Relaxed structures: BeCdSnSiP4

In BeCdSnSiP4, every Cd atom was replaced by Mg, Ca or Zn. Each began in the structure of BeCdSnSiP4, and the atoms and the lattice relaxed within its symmetry.

BeMgSnSiP4 (I-4), relaxed in PBEsol:
{"group": "I-4", "cell": {"a": 5.408, "c": 11.097}, "sites": [["Be", "2a", 0, 0, 0], ["Mg", "2d", 0, 0.5, 0.75], ["P", "8g", 0.2433, 0.7518, 0.8935], ["Si", "2b", 0, 0, 0.5], ["Sn", "2c", 0, 0.5, 0.25]]}

BeCaSnSiP4 (I-4), relaxed in PBEsol:
{"group": "I-4", "cell": {"a": 5.485, "c": 11.597}, "sites": [["Be", "2a", 0, 0, 0], ["Ca", "2d", 0, 0.5, 0.75], ["P", "8g", 0.2354, 0.2593, 0.0996], ["Si", "2b", 0, 0, 0.5], ["Sn", "2c", 0, 0.5, 0.25]]}

BeZnSnSiP4 (I-4), relaxed in PBEsol:
{"group": "I-4", "cell": {"a": 5.341, "c": 10.778}, "sites": [["Be", "2a", 0, 0, 0], ["P", "8g", 0.2309, 0.742, 0.8887], ["Si", "2b", 0, 0, 0.5], ["Sn", "2c", 0, 0.5, 0.25], ["Zn", "2d", 0, 0.5, 0.75]]}

BeZnSnSiP4 (I-4), held on the lattice of BeCdSnSiP4, relaxed in r2SCAN:
{"group": "I-4", "cell": {"a": 5.468, "c": 11.102}, "sites": [["Be", "2a", 0, 0, 0], ["P", "8g", 0.2369, 0.7408, 0.8878], ["Si", "2b", 0, 0, 0.5], ["Sn", "2c", 0, 0.5, 0.25], ["Zn", "2d", 0, 0.5, 0.75]]}

BeZnSnSiP4 (I-4), held on the lattice of BeCdSnSiP4, relaxed in PBEsol:
{"group": "I-4", "cell": {"a": 5.437, "c": 11.039}, "sites": [["Be", "2a", 0, 0, 0], ["P", "8g", 0.2336, 0.7412, 0.8882], ["Si", "2b", 0, 0, 0.5], ["Sn", "2c", 0, 0.5, 0.25], ["Zn", "2d", 0, 0.5, 0.75]]}
